Relaxed structures from a DFT study of interstitial Mn in ZrO2 (P21/c)

They can include metastable forms and reference structures, such as a clean host or a free molecule. Learned potentials proposed many of the starting structures, and made any amorphous part.

A periodic cell (MnO48Zr24, charge +4, atomic moments summing to 2.9 μB), relaxed in r2SCAN:
73
Lattice="6.0144 -5.2253 -5.2696 6.0144 5.2253 -5.2696 3.4302 0 10.5104" pbc="T T T"
O 8.518 0.917 -7.04
Zr 10.187 -0.232 -6.742
Zr 7.328 2.426 -6.379
O 9.06 -1.784 -6.054
O 10.945 1.236 -5.34
O 11.412 -1.345 -5.168
O 6.289 -1.236 -5.21
O 6.339 4.042 -5.145
O 8.17 1.835 -4.454
O 8.096 -3.586 -4.446
Zr 9.969 2.741 -4.16
Zr 9.902 -2.34 -4.106
Zr 7.046 0.252 -3.818
Zr 12.121 0.187 -3.73
Zr 6.637 -5.004 -3.572
O 8.724 -0.848 -3.498
O 5.245 -3.84 -2.669
O 6.005 -1.428 -2.66
O 5.407 1.346 -2.747
O 10.533 1.329 -2.731
O 11.024 -1.337 -2.518
O 5.792 3.884 -2.502
O 7.649 -4.432 -1.818
Zr 4.595 -0.301 -1.819
O 7.665 0.815 -1.835
O 12.856 0.867 -1.832
Zr 14.573 -0.202 -1.556
O 2.526 0.802 -1.65
Zr 9.435 -0.22 -1.513
Zr 6.625 2.453 -1.154
Zr 6.563 -2.86 -1.064
O 8.3 -1.8 -0.856
O 8.299 3.445 -0.949
O 3.112 -1.508 -0.75
O 10.05 1.269 -0.118
O 5.511 -1.322 0.037
Mn 2.829 0.161 0.049
O 4.486 0.98 -0.004
O 10.592 -1.261 0.104
O 7.092 1.758 0.74
O 7.288 -3.507 0.82
O 12.386 1.759 0.786
Zr 9.007 -2.392 1.086
Zr 8.98 2.806 1.084
Zr 11.218 0.235 1.503
O 2.695 -0.727 1.644
Zr 6.097 0.16 1.57
O 7.82 -0.855 1.788
O 12.965 -0.835 1.812
O 7.829 4.331 1.786
O 9.706 -3.874 2.522
O 9.622 1.372 2.501
O 4.491 1.369 2.555
O 4.937 -1.342 2.71
O 10.128 -1.31 2.704
O 10.153 3.886 2.719
O 6.812 0.87 3.446
Zr 8.551 -0.179 3.713
Zr 3.448 -0.143 3.743
Zr 10.715 -2.721 4.105
Zr 5.637 -2.84 4.152
Zr 5.654 2.416 4.173
O 7.365 -1.729 4.404
O 7.42 3.468 4.448
O 9.259 1.317 5.134
O 9.195 -3.922 5.169
O 4.088 1.26 5.165
O 4.525 -1.263 5.371
O 6.391 1.735 6.144
Zr 8.112 -2.414 6.263
Zr 8.08 2.831 6.341
Zr 5.181 0.177 6.772
O 6.971 -0.878 7.063

A periodic cell (MnO48Zr24, charge +3, atomic moments summing to 3.8 μB), relaxed in r2SCAN:
73
Lattice="6.0144 -5.2253 -5.2696 6.0144 5.2253 -5.2696 3.4302 0 10.5104" pbc="T T T"
O 8.551 0.833 -7.16
Zr 10.321 -0.129 -6.831
Zr 7.418 2.381 -6.49
O 9.029 -1.804 -6.274
O 10.909 1.292 -5.418
O 6.358 4.006 -5.295
O 6.171 -1.269 -5.155
O 11.333 -1.263 -5.243
O 8.031 -3.454 -4.502
O 8.059 1.783 -4.514
Zr 9.825 -2.43 -4.219
Zr 9.816 2.841 -4.207
Zr 6.935 0.215 -3.779
Zr 12.035 0.219 -3.802
O 8.643 -0.868 -3.572
O 5.306 -3.866 -2.751
O 10.456 1.344 -2.813
O 5.281 1.4 -2.822
O 10.953 -1.36 -2.591
O 5.78 -1.318 -2.557
O 5.834 3.903 -2.624
O 7.654 -4.346 -1.852
O 7.621 0.85 -1.882
O 12.763 0.83 -1.872
O 2.481 1.018 -1.89
Zr 14.495 -0.233 -1.653
Zr 4.272 -0.221 -1.562
Zr 9.381 -0.215 -1.604
Zr 6.473 2.402 -1.165
Zr 6.485 -2.802 -1.14
O 3.082 -1.724 -0.903
O 8.223 -1.748 -0.88
O 8.192 3.474 -0.896
O 4.863 1.276 -0.175
O 10.019 1.253 -0.19
O 10.547 -1.275 0.047
O 5.388 -1.251 0.065
O 7.213 -3.473 0.776
O 7.184 1.744 0.758
O 12.32 1.736 0.779
Zr 8.935 -2.409 1.038
Zr 8.921 2.801 1.015
Zr 11.131 0.232 1.43
Zr 0.906 0.222 1.536
Zr 6.031 0.209 1.479
O 12.929 -0.994 1.75
O 7.752 4.342 1.73
O 7.8 -0.851 1.759
O 2.638 -0.842 1.756
O 9.623 1.314 2.435
O 9.564 -3.911 2.506
Mn 12.385 -2.585 2.546
O 4.458 1.354 2.463
O 10.101 3.864 2.629
O 10.157 -1.419 2.691
O 4.953 -1.346 2.687
O 6.764 0.853 3.456
Zr 3.372 -0.222 3.678
Zr 8.475 -0.219 3.656
Zr 5.593 -2.842 4.08
Zr 5.585 2.427 4.09
Zr 10.437 -2.848 4.302
O 7.358 -1.794 4.384
O 7.381 3.435 4.374
O 9.238 1.261 5.034
O 4.073 1.262 5.12
O 9.043 -4.018 5.182
O 4.498 -1.292 5.292
O 6.371 1.816 6.147
Zr 8.393 2.831 6.102
Zr 7.987 -2.381 6.37
Zr 5.081 0.128 6.711
O 6.857 -0.825 7.029

A periodic cell (MnO48Zr24, atomic moments summing to 2.9 μB), relaxed in r2SCAN:
73
Lattice="6.0144 -5.2253 -5.2696 6.0144 5.2253 -5.2696 3.4302 0 10.5104" pbc="T T T"
O 8.58 0.907 -7.068
Zr 10.36 -0.206 -6.909
Zr 7.389 -2.799 -6.379
Zr 7.375 2.432 -6.389
O 9.122 -1.734 -6.106
O 10.938 1.31 -5.407
O 6.26 -1.252 -5.16
O 11.512 -1.272 -5.22
O 6.297 3.995 -5.193
Mn 9.41 0.325 -4.567
O 8.144 -3.472 -4.485
O 8.069 1.874 -4.365
Zr 9.907 -2.423 -4.214
Zr 12.111 0.231 -3.759
Zr 6.86 0.229 -3.715
O 8.583 -0.987 -3.412
O 5.393 -3.85 -2.784
O 10.479 1.368 -2.791
O 5.323 1.384 -2.739
O 5.913 3.877 -2.592
O 5.827 -1.326 -2.522
O 10.996 -1.321 -2.534
O 7.696 -4.328 -1.822
O 7.683 0.848 -1.817
O 2.535 0.888 -1.828
O 12.837 0.888 -1.84
Zr 14.593 -0.188 -1.57
Zr 4.272 -0.183 -1.543
Zr 9.427 -0.218 -1.503
Zr 6.521 -2.804 -1.111
Zr 6.538 2.418 -1.137
O 8.29 3.482 -0.869
O 3.104 -1.713 -0.829
O 8.252 -1.731 -0.822
O 4.953 1.289 -0.126
O 10.095 1.279 -0.136
O 5.457 -1.207 0.086
O 10.579 -1.248 0.1
O 7.26 -3.444 0.801
O 7.284 1.769 0.794
O 12.41 1.767 0.792
Zr 9.004 -2.379 1.092
Zr 3.865 -2.264 1.094
Zr 9.014 2.856 1.074
Zr 11.237 0.239 1.511
Zr 0.945 0.255 1.497
Zr 6.116 0.252 1.512
O 12.968 -0.864 1.749
O 2.696 -0.764 1.798
O 7.838 -0.842 1.793
O 7.837 4.37 1.782
O 9.66 -3.859 2.486
O 4.54 1.363 2.512
O 9.673 1.37 2.494
O 5.013 -1.311 2.734
O 10.158 -1.316 2.726
O 10.16 3.902 2.711
O 6.858 0.9 3.431
Zr 3.422 -0.177 3.726
Zr 8.577 -0.199 3.716
Zr 5.652 -2.807 4.136
Zr 5.665 2.417 4.138
O 7.382 -1.728 4.409
O 7.398 3.507 4.403
O 9.228 -3.929 5.111
O 4.081 1.298 5.133
O 9.228 1.296 5.112
O 4.575 -1.243 5.357
O 6.414 1.765 6.049
Zr 8.129 -2.375 6.333
Zr 8.16 2.852 6.312
Zr 5.233 0.247 6.763
O 6.961 -0.84 7.039

A periodic cell (MnO48Zr24, atomic moments summing to 2.8 μB), relaxed in r2SCAN:
73
Lattice="6.0144 -5.2253 -5.2696 6.0144 5.2253 -5.2696 3.4302 0 10.5104" pbc="T T T"
O 8.532 0.894 -7.078
Zr 10.26 -0.2 -6.836
Zr 7.354 -2.807 -6.387
Zr 7.334 2.402 -6.376
O 9.091 -1.73 -6.118
O 10.921 1.285 -5.427
O 6.259 -1.253 -5.171
O 11.405 -1.24 -5.184
O 6.257 3.969 -5.168
O 8.099 -3.461 -4.463
O 8.091 1.753 -4.464
Zr 9.831 -2.381 -4.189
Zr 9.822 2.844 -4.19
Zr 6.901 0.231 -3.76
Zr 12.077 0.257 -3.823
O 8.647 -0.852 -3.488
O 5.328 -3.867 -2.782
O 5.321 1.368 -2.766
O 10.515 1.354 -2.791
O 5.823 -1.324 -2.54
O 10.998 -1.338 -2.537
O 5.815 3.895 -2.546
O 12.922 1.015 -1.889
O 7.645 -4.344 -1.843
O 2.504 0.878 -1.82
O 7.644 0.901 -1.843
Zr 9.367 -0.194 -1.572
Zr 14.649 -0.193 -1.605
Zr 4.237 -0.203 -1.547
Zr 6.477 -2.807 -1.146
Zr 6.466 2.413 -1.126
O 8.216 -1.74 -0.855
O 3.059 -1.727 -0.837
Mn 12.051 -0.325 -0.829
O 8.197 3.497 -0.844
O 4.894 1.284 -0.141
O 9.981 1.311 -0.117
O 5.387 -1.259 0.085
O 10.553 -1.277 0.073
O 7.229 -3.45 0.775
O 7.194 1.783 0.816
O 12.352 1.838 0.825
Zr 8.969 -2.381 1.058
Zr 8.947 2.842 1.083
Zr 0.893 0.239 1.502
Zr 6.05 0.215 1.491
Zr 11.161 0.247 1.552
O 12.934 -0.861 1.739
O 2.612 -0.866 1.786
O 7.791 -0.858 1.764
O 7.803 4.416 1.767
O 9.653 -3.862 2.472
O 4.457 1.345 2.483
O 9.582 1.384 2.527
O 4.933 -1.328 2.71
O 10.1 -1.337 2.719
O 10.162 3.882 2.686
O 6.78 0.798 3.417
Zr 3.353 -0.216 3.704
Zr 8.535 -0.216 3.707
Zr 5.603 2.293 4.126
Zr 5.58 -2.761 4.169
O 7.418 3.394 4.309
O 7.351 -1.722 4.421
O 9.218 -3.936 5.111
O 4.007 1.243 5.133
O 9.188 1.273 5.133
O 4.515 -1.249 5.342
O 6.362 1.759 6.047
Zr 8.094 -2.378 6.33
Zr 8.112 2.832 6.334
Zr 5.198 0.225 6.759
O 6.946 -0.822 7.037

A periodic cell (MnO96Zr48, charge +3, atomic moments summing to 3.8 μB), relaxed in r2SCAN:
145
Lattice="-4.2916 10.4506 -5.2504 -4.2916 -10.4506 -5.2504 -6.8758 0 10.5295" pbc="T T T"
Zr -7.969 0.223 -8.814
O -8.812 -1.331 -7.735
O -6.919 -4.346 -7.071
O -6.982 0.863 -7.057
Zr -10.425 -0.215 -6.71
Zr -8.094 -2.83 -6.345
Zr -8.114 2.445 -6.325
O -6.356 -1.736 -6.138
O -6.36 3.488 -6.074
O -4.523 -3.956 -5.372
O -4.531 1.274 -5.375
O -4.509 6.516 -5.369
O -4.553 -9.156 -5.318
O -9.669 1.27 -5.347
O -9.2 -1.267 -5.162
O -7.354 -3.463 -4.435
O -7.33 1.782 -4.429
O -7.364 6.976 -4.422
Zr -5.672 -7.586 -4.161
Zr -10.747 -2.46 -4.19
Zr -5.596 -2.404 -4.169
Zr -5.589 2.855 -4.146
Zr -5.661 8.045 -4.146
Zr -8.437 0.218 -3.802
Zr -8.54 -5.016 -3.727
Zr -3.386 -4.999 -3.726
Zr -3.38 0.218 -3.727
Zr -8.538 5.436 -3.715
Zr -3.372 5.456 -3.733
O -6.731 -0.836 -3.495
O -6.802 -6.069 -3.449
O -11.905 -0.894 -3.424
O -6.792 4.367 -3.448
O -10.062 1.324 -2.765
O -5.078 -9.048 -2.674
O -10.11 -3.902 -2.723
O -4.957 -3.878 -2.742
O -4.951 1.355 -2.736
O -4.951 6.584 -2.739
O -9.484 -1.427 -2.599
O -4.469 -6.56 -2.526
O -4.454 -1.347 -2.518
O -9.635 3.86 -2.503
O -4.461 3.898 -2.518
O -7.78 -4.4 -1.798
O -2.627 -4.353 -1.813
O -7.813 0.814 -1.799
O -2.626 0.881 -1.803
O -7.79 6.083 -1.797
Zr -10.883 -0.263 -1.734
O -12.903 0.819 -1.656
Zr -6.039 -5.446 -1.518
Zr -6.033 -0.222 -1.523
Zr -6.048 5.011 -1.535
Zr -8.9 -2.878 -1.086
Zr -3.818 -2.828 -1.108
Zr -8.93 2.402 -1.099
Zr -3.832 2.399 -1.103
Zr -8.991 7.597 -1.097
O -7.234 -6.988 -0.806
O -7.191 -1.775 -0.834
O -2.06 -1.753 -0.821
O -12.388 -1.568 -0.75
O -7.23 3.459 -0.833
O -2.091 3.496 -0.826
O -7.251 8.677 -0.815
O -10.543 -3.954 -0.089
O -5.381 -3.963 -0.108
O -10.649 1.172 -0.105
O -5.409 1.265 -0.11
O -10.547 6.477 -0.088
O -5.383 6.488 -0.115
O -10.059 -6.494 0.128
O -4.905 -6.494 0.116
O -10.004 -1.309 0.063
O -4.891 -1.266 0.118
Mn -12.742 0.091 0.06
O -10.061 3.935 0.13
O -4.925 3.955 0.115
O -8.195 -3.506 0.828
O -13.337 -3.438 0.832
O -13.37 1.649 0.839
O -8.269 1.754 0.821
O -3.095 1.763 0.831
O -8.21 6.956 0.819
O -8.217 -8.731 0.887
Zr -6.486 -7.622 1.096
Zr -11.553 -2.487 1.123
Zr -6.46 -2.403 1.11
Zr -6.487 2.824 1.115
Zr -11.587 2.887 1.146
Zr -9.372 -5.026 1.544
Zr -9.381 0.194 1.538
Zr -4.262 0.22 1.529
Zr -9.387 5.458 1.545
O -12.826 -0.772 1.706
O -7.667 -6.114 1.833
O -7.666 -0.882 1.81
O -2.495 -0.828 1.809
O -12.831 4.324 1.835
O -7.672 4.351 1.823
O -10.953 -3.893 2.538
O -5.828 -3.899 2.525
O -5.847 1.344 2.523
O -10.988 1.356 2.522
O -10.971 6.575 2.543
O -10.544 -1.35 2.722
O -5.344 -1.355 2.749
O -5.34 3.871 2.746
O -10.502 -6.556 2.751
O -10.479 3.898 2.756
O -10.469 9.113 2.78
O -8.645 -4.367 3.468
O -3.554 0.845 3.489
O -8.663 0.85 3.453
O -8.613 6.164 3.458
Zr -6.917 -5.453 3.742
Zr -12.085 -5.427 3.745
Zr -6.91 -0.22 3.74
Zr -6.907 5.002 3.732
Zr -12.061 -0.175 3.763
Zr -12.069 5.013 3.755
Zr -9.895 -7.96 4.16
Zr -9.816 -2.83 4.176
Zr -9.817 2.398 4.167
Zr -4.697 2.399 4.173
Zr -9.86 7.608 4.167
O -8.089 -1.747 4.45
O -8.091 3.48 4.443
O -8.118 -6.986 4.474
O -6.254 1.257 5.171
O -10.917 -6.495 5.377
O -10.913 -1.255 5.368
O -5.76 -1.27 5.394
O -10.909 3.976 5.381
O -10.905 9.225 5.415
O -9.079 -3.475 6.095
O -9.077 1.748 6.089
Zr -7.351 -2.395 6.376
Zr -7.351 2.831 6.362
Zr -5.114 0.183 6.788
O -8.503 -0.851 7.087
O -8.516 4.375 7.065
O -6.622 1.355 7.811
Zr -7.79 -0.207 9.011

A periodic cell (MnO96Zr48, charge +1, atomic moments summing to 2 μB), relaxed in r2SCAN:
145
Lattice="-4.2916 10.4506 -5.2504 -4.2916 -10.4506 -5.2504 -6.8758 0 10.5295" pbc="T T T"
Zr -7.872 0.209 -8.868
O -8.822 -1.342 -7.736
O -6.923 -4.348 -7.067
O -6.966 0.87 -7.042
Zr -10.397 -0.212 -6.726
Zr -8.105 -2.832 -6.35
Zr -8.127 2.419 -6.329
O -6.37 -1.736 -6.1
O -6.376 3.482 -6.065
O -4.528 -3.955 -5.374
O -4.534 1.264 -5.377
O -4.541 6.48 -5.364
O -4.593 -9.16 -5.321
O -9.684 1.269 -5.338
O -9.204 -1.269 -5.145
O -7.356 -3.478 -4.435
O -7.346 1.756 -4.429
O -7.374 6.96 -4.429
Zr -10.76 -2.42 -4.153
Zr -5.614 -2.398 -4.161
Zr -5.654 -7.598 -4.142
Zr -5.612 2.838 -4.144
Zr -5.662 8.042 -4.138
Zr -8.491 0.212 -3.756
Zr -8.543 -5.007 -3.718
Zr -3.387 -5.003 -3.728
Zr -3.385 0.216 -3.726
Zr -8.548 5.438 -3.709
Zr -3.38 5.446 -3.73
O -6.77 -0.861 -3.461
O -6.812 -6.08 -3.435
O -11.923 -0.873 -3.438
O -6.808 4.353 -3.436
O -5.053 -9.056 -2.678
O -10.117 -3.895 -2.724
O -4.964 -3.881 -2.742
O -10.066 1.341 -2.747
O -4.956 1.345 -2.739
O -4.957 6.569 -2.738
O -9.542 -1.397 -2.555
O -4.479 -6.557 -2.507
O -4.469 -1.347 -2.515
O -9.639 3.88 -2.493
O -4.476 3.885 -2.51
O -7.784 -4.373 -1.797
O -2.635 -4.357 -1.81
O -7.786 0.851 -1.798
O -2.633 0.874 -1.802
O -7.789 6.097 -1.795
O -12.861 0.87 -1.728
Zr -11.015 -0.211 -1.616
Zr -6.053 -5.446 -1.513
Zr -6.045 -0.224 -1.516
Zr -6.048 5.011 -1.522
Zr -8.942 -2.854 -1.09
Zr -3.827 -2.835 -1.104
Zr -8.935 2.408 -1.092
Zr -3.824 2.396 -1.095
Zr -8.984 7.612 -1.087
O -7.241 -6.974 -0.796
O -7.213 -1.76 -0.817
O -12.418 -1.686 -0.8
O -2.096 -1.749 -0.818
O -7.223 3.489 -0.802
O -2.095 3.498 -0.817
O -7.251 8.695 -0.802
O -10.548 -3.956 -0.093
O -5.396 -3.963 -0.105
O -10.514 1.293 -0.114
O -5.4 1.268 -0.105
O -10.554 6.496 -0.09
O -5.387 6.495 -0.112
Mn -12.877 0.003 0.027
O -10.069 -6.496 0.143
O -4.918 -6.496 0.131
O -10.002 -1.291 0.089
O -4.905 -1.269 0.125
O -10.054 3.971 0.133
O -4.909 3.961 0.125
O -13.359 -3.478 0.828
O -8.21 -3.499 0.836
O -8.209 1.748 0.837
O -3.091 1.758 0.836
O -8.219 6.967 0.834
O -8.226 -8.717 0.869
O -13.347 1.69 0.853
Zr -6.492 -7.62 1.118
Zr -11.6 -2.416 1.103
Zr -6.481 -2.398 1.114
Zr -6.478 2.834 1.124
Zr -11.596 2.865 1.126
Zr -9.397 -5.013 1.549
Zr -9.392 0.217 1.526
Zr -4.261 0.222 1.535
Zr -9.392 5.456 1.546
O -7.674 -6.104 1.836
O -12.901 -0.869 1.779
O -7.671 -0.875 1.822
O -2.519 -0.852 1.817
O -12.827 4.334 1.832
O -7.669 4.356 1.83
O -10.97 -3.876 2.529
O -5.829 -3.886 2.53
O -10.994 1.344 2.517
O -5.836 1.346 2.535
O -10.986 6.568 2.541
O -10.532 -1.335 2.729
O -10.502 -6.576 2.77
O -5.349 -1.347 2.758
O -10.486 3.883 2.757
O -5.341 3.879 2.762
O -10.478 9.106 2.782
O -8.654 -4.356 3.471
O -8.661 0.863 3.455
O -3.535 0.86 3.48
O -8.644 6.118 3.467
Zr -12.075 -5.438 3.75
Zr -6.925 -5.447 3.749
Zr -6.92 -0.217 3.746
Zr -6.918 5.003 3.747
Zr -12.076 -0.194 3.751
Zr -12.08 4.994 3.753
Zr -9.871 -8.036 4.196
Zr -9.835 -2.825 4.167
Zr -9.826 2.391 4.171
Zr -4.691 2.396 4.181
Zr -9.876 7.586 4.174
O -8.113 -6.972 4.472
O -8.104 -1.74 4.456
O -8.096 3.478 4.459
O -6.258 1.259 5.176
O -10.925 -6.495 5.392
O -10.924 -1.259 5.374
O -5.771 -1.265 5.397
O -10.919 3.955 5.389
O -10.962 9.157 5.413
O -9.085 -3.478 6.091
O -9.077 1.739 6.094
Zr -7.355 -2.392 6.379
Zr -7.345 2.824 6.383
Zr -5.105 0.193 6.799
O -8.52 -0.864 7.095
O -8.526 4.356 7.078
O -6.648 1.334 7.82
Zr -7.789 -0.218 9.024

A periodic cell (MnO96Zr48, charge -1, atomic moments summing to 2 μB), relaxed in r2SCAN:
145
Lattice="-4.2916 10.4506 -5.2504 -4.2916 -10.4506 -5.2504 -6.8758 0 10.5295" pbc="T T T"
Zr -7.792 0.219 -8.937
O -8.812 -1.355 -7.751
O -6.926 -4.356 -7.063
O -6.97 0.827 -7.026
Zr -10.368 -0.223 -6.752
Zr -8.12 -2.843 -6.354
Zr -8.111 2.39 -6.344
O -6.389 -1.759 -6.055
O -6.369 3.471 -6.082
O -4.558 -9.181 -5.374
O -4.545 -3.952 -5.368
O -4.541 1.257 -5.361
O -4.548 6.49 -5.361
O -9.687 1.257 -5.343
O -9.201 -1.275 -5.152
O -7.372 -3.491 -4.425
O -7.356 1.75 -4.423
O -7.368 6.97 -4.412
Zr -5.624 -7.614 -4.156
Zr -10.768 -2.404 -4.145
Zr -5.635 -2.406 -4.136
Zr -5.617 2.83 -4.149
Zr -5.636 8.049 -4.148
Zr -8.543 -5.032 -3.726
Zr -3.403 -4.992 -3.721
Zr -8.534 0.208 -3.727
Zr -3.39 0.214 -3.722
Zr -8.543 5.43 -3.717
Zr -3.368 5.461 -3.742
O -11.96 -0.878 -3.463
O -6.788 -0.859 -3.458
O -6.8 4.358 -3.451
O -6.802 -6.108 -3.45
O -5.033 -9.085 -2.704
O -10.121 -3.915 -2.745
O -4.976 -3.884 -2.731
O -10.098 1.336 -2.727
O -4.96 1.343 -2.737
O -4.962 6.564 -2.74
O -9.577 -1.396 -2.569
O -4.473 -6.57 -2.511
O -4.478 -1.349 -2.503
O -9.627 3.868 -2.504
O -4.479 3.876 -2.511
O -7.774 -4.412 -1.818
O -2.654 -4.352 -1.783
O -7.785 0.848 -1.8
O -2.64 0.864 -1.804
O -7.793 6.081 -1.793
O -12.949 0.856 -1.731
Zr -6.052 -5.467 -1.514
Zr -11.158 -0.264 -1.543
Zr -6.055 -0.229 -1.515
Zr -6.056 4.994 -1.524
Zr -8.947 -2.866 -1.126
Zr -3.833 -2.833 -1.088
Zr -8.972 2.373 -1.074
Zr -3.818 2.393 -1.099
Zr -8.98 7.614 -1.088
O -12.321 -1.893 -0.92
O -7.17 -1.807 -0.853
O -7.236 -6.995 -0.807
O -2.098 -1.747 -0.818
O -7.233 3.46 -0.83
O -2.085 3.487 -0.829
O -7.238 8.685 -0.819
O -10.516 -3.999 -0.115
O -5.381 -3.986 -0.103
O -10.583 1.284 -0.088
O -5.393 1.258 -0.109
O -10.559 6.505 -0.096
O -5.395 6.482 -0.117
O -9.834 -1.366 0.038
O -10.064 -6.518 0.135
O -4.908 -6.515 0.124
O -4.901 -1.272 0.132
O -4.918 3.943 0.117
O -10.032 3.992 0.107
O -13.367 -3.485 0.823
O -8.179 -3.54 0.807
Mn -12.086 0.381 0.815
O -8.233 1.728 0.819
O -3.072 1.744 0.824
O -8.22 6.965 0.834
O -8.227 -8.714 0.853
Zr -11.567 -2.338 1.032
O -13.481 1.877 0.963
Zr -6.486 -7.634 1.122
Zr -6.491 -2.404 1.108
Zr -6.508 2.806 1.105
Zr -11.637 2.946 1.13
Zr -9.401 -5.007 1.534
Zr -9.457 0.164 1.534
Zr -4.257 0.216 1.534
Zr -9.394 5.452 1.541
O -7.666 -6.112 1.827
O -7.677 -0.926 1.834
O -2.517 -0.86 1.806
O -7.666 4.343 1.806
O -12.821 4.446 1.842
O -12.951 -0.971 1.861
O -10.952 -3.878 2.525
O -5.82 -3.891 2.524
O -5.84 1.331 2.523
O -11.041 1.367 2.538
O -10.976 6.577 2.537
O -5.344 3.858 2.75
O -10.491 -6.581 2.762
O -5.336 -1.354 2.758
O -10.507 -1.346 2.811
O -10.492 3.896 2.765
O -10.495 9.107 2.764
O -8.636 -4.357 3.462
O -3.523 0.849 3.469
O -8.671 0.86 3.459
O -8.67 6.036 3.466
Zr -12.062 -5.433 3.736
Zr -6.905 -5.441 3.731
Zr -6.934 -0.231 3.731
Zr -6.919 4.989 3.74
Zr -12.088 -0.241 3.801
Zr -12.076 5.022 3.765
Zr -9.845 -8.049 4.171
Zr -9.838 -2.842 4.164
Zr -9.836 2.386 4.162
Zr -4.693 2.381 4.171
Zr -9.816 7.605 4.172
O -8.095 3.455 4.443
O -8.099 -6.964 4.455
O -8.107 -1.746 4.46
O -6.262 1.253 5.159
O -10.931 -6.476 5.382
O -10.942 -1.275 5.41
O -5.775 -1.27 5.384
O -10.923 3.955 5.391
O -10.948 9.179 5.386
O -9.102 -3.462 6.106
O -9.093 1.74 6.092
Zr -7.349 -2.394 6.374
Zr -7.35 2.818 6.371
Zr -5.109 0.204 6.808
O -8.531 -0.868 7.084
O -8.521 4.352 7.073
O -6.688 1.342 7.788
Zr -7.778 -0.228 9.005

A periodic cell (MnO96Zr48, charge -3), relaxed in r2SCAN:
145
Lattice="-4.2916 10.4506 -5.2504 -4.2916 -10.4506 -5.2504 -6.8758 0 10.5295" pbc="T T T"
Zr -7.735 0.325 -8.859
O -8.805 -1.387 -7.737
O -6.932 -4.376 -7.052
O -7.034 0.624 -6.839
Zr -10.338 -0.222 -6.726
Zr -8.01 2.381 -6.411
Zr -8.103 -2.837 -6.345
O -6.335 -1.831 -6.072
O -6.429 3.62 -5.914
O -4.612 -9.223 -5.415
O -4.53 -3.908 -5.382
O -4.545 1.293 -5.351
O -4.537 6.472 -5.376
O -9.692 1.256 -5.306
O -9.186 -1.284 -5.108
O -7.357 -3.482 -4.402
O -7.329 1.748 -4.386
O -7.352 6.953 -4.429
Zr -5.534 -7.68 -4.156
Zr -10.769 -2.403 -4.124
Zr -5.629 -2.374 -4.149
Zr -5.623 2.849 -4.114
Zr -5.613 8.067 -4.141
Zr -3.396 -4.867 -3.755
Zr -8.501 -5.025 -3.696
Zr -8.535 0.247 -3.727
Zr -3.382 0.235 -3.722
Zr -8.535 5.436 -3.725
Zr -3.39 5.436 -3.733
O -6.775 -6.1 -3.424
O -11.938 -0.867 -3.442
O -6.798 -0.859 -3.442
O -6.812 4.359 -3.379
O -5.186 -9.184 -2.65
O -10.094 -3.887 -2.716
O -5.002 -3.837 -2.717
O -4.956 1.345 -2.711
O -10.107 1.354 -2.713
O -4.961 6.552 -2.737
O -4.359 -6.536 -2.576
O -9.625 -1.347 -2.486
O -4.468 -1.327 -2.507
O -9.607 3.879 -2.523
O -4.47 3.879 -2.492
O -7.776 -4.375 -1.763
O -2.638 -4.306 -1.822
O -12.918 0.855 -1.836
O -7.785 0.871 -1.784
O -2.636 0.867 -1.812
O -7.789 6.091 -1.78
Zr -6.02 -5.467 -1.547
Zr -11.208 -0.206 -1.505
Zr -6.053 -0.207 -1.514
Zr -6.047 5.006 -1.499
Zr -8.971 -2.833 -1.078
Zr -3.826 -2.816 -1.083
Zr -8.976 2.406 -1.076
Zr -3.791 2.385 -1.073
Zr -8.964 7.614 -1.079
O -12.308 3.436 -0.881
O -7.225 -6.982 -0.827
O -12.387 -1.742 -0.793
O -7.231 -1.748 -0.814
O -2.104 -1.727 -0.807
O -7.215 3.476 -0.797
O -2.068 3.484 -0.824
O -7.237 8.671 -0.782
O -10.539 -3.964 -0.092
O -5.395 -3.955 -0.106
O -10.492 1.247 -0.102
O -5.401 1.267 -0.1
O -10.551 6.513 -0.092
O -5.38 6.486 -0.094
O -10.051 -6.492 0.125
O -4.909 -6.481 0.089
O -10.061 -1.276 0.141
O -4.915 -1.265 0.127
O -9.991 3.993 0.104
O -4.892 3.954 0.138
O -13.206 1.497 0.705
O -8.209 -8.682 0.836
O -3.065 1.697 0.82
O -8.205 1.757 0.848
O -13.381 -3.483 0.853
O -8.225 -3.459 0.853
O -8.219 6.962 0.857
Zr -6.454 -7.616 1.096
Zr -11.654 -2.366 1.138
Zr -6.482 -2.397 1.118
Zr -11.66 2.81 1.134
Zr -6.477 2.835 1.121
Zr -9.398 -5.015 1.548
Zr -9.396 0.229 1.546
Zr -4.232 0.213 1.545
Zr -9.418 5.437 1.546
Mn -14.081 3.013 1.59
O -12.747 4.567 1.714
O -7.637 -6.061 1.79
O -7.647 -0.852 1.808
O -2.546 -0.92 1.842
O -7.652 4.369 1.825
O -12.814 -0.881 1.879
O -10.979 -3.873 2.529
O -5.81 -3.885 2.52
O -5.819 1.351 2.522
O -10.963 6.603 2.537
O -10.936 1.297 2.58
O -10.482 -6.554 2.728
O -10.458 -1.351 2.759
O -5.346 -1.362 2.755
O -10.46 3.902 2.784
O -5.333 3.879 2.758
O -10.472 9.116 2.757
O -8.653 -4.365 3.479
O -3.553 0.809 3.502
O -8.616 0.883 3.471
O -8.645 6.101 3.481
Zr -6.901 -5.457 3.748
Zr -12.057 -5.446 3.744
Zr -6.894 -0.204 3.738
Zr -12.084 4.989 3.723
Zr -6.918 5.009 3.749
Zr -12.07 -0.228 3.764
Zr -9.814 -2.808 4.15
Zr -9.839 2.396 4.174
Zr -4.665 2.392 4.163
Zr -9.842 7.63 4.185
Zr -9.809 -8.053 4.255
O -8.066 -1.732 4.42
O -8.085 3.48 4.454
O -6.245 1.28 5.157
O -10.88 -6.412 5.36
O -5.752 -1.252 5.38
O -10.921 -1.236 5.386
O -10.909 3.947 5.4
O -10.941 9.171 5.395
O -9.085 -3.357 6.079
O -9.078 1.754 6.097
Zr -7.319 -2.366 6.367
Zr -7.327 2.83 6.383
Zr -5.093 0.247 6.802
O -8.512 -0.843 7.06
O -8.525 4.357 7.076
O -6.69 1.344 7.775
Zr -7.757 -0.226 9.006
